Relaxed structures: HgBi2TiO6

Hydrostatic pressure was applied to HgBi2TiO6. The atoms and the lattice relaxed at each pressure.

HgBi2TiO6 (P4mm), at 2 GPa, relaxed in PBE+D3(BJ) (VASP):
{"group": "P4mm", "cell": {"a": 5.306, "c": 5.275}, "sites": [["Bi", "2c", 0, 0.5, 0.0061], ["Hg", "1a", 0, 0, 0.4976], ["O", "1a", 0, 0, 0.8874], ["O", "1b", 0.5, 0.5, 0.7398], ["O", "4d", 0.2633, 0.2633, 0.2535], ["Ti", "1b", 0.5, 0.5, 0.4022]]}

HgBi2TiO6 (P4mm), at 4 GPa, relaxed in PBE+D3(BJ) (VASP):
{"group": "P4mm", "cell": {"a": 5.272, "c": 5.213}, "sites": [["Bi", "2c", 0, 0.5, 0.0009], ["Hg", "1a", 0, 0, 0.4969], ["O", "1a", 0, 0, 0.8901], ["O", "1b", 0.5, 0.5, 0.7467], ["O", "4d", 0.2632, 0.2632, 0.2534], ["Ti", "1b", 0.5, 0.5, 0.4038]]}

HgBi2TiO6 (P4mm), at 6 GPa, relaxed in PBE+D3(BJ) (VASP):
{"group": "P4mm", "cell": {"a": 5.242, "c": 5.158}, "sites": [["Bi", "2c", 0, 0.5, 0.9964], ["Hg", "1a", 0, 0, 0.4964], ["O", "1a", 0, 0, 0.8926], ["O", "1b", 0.5, 0.5, 0.7528], ["O", "4d", 0.2631, 0.2631, 0.2533], ["Ti", "1b", 0.5, 0.5, 0.4051]]}
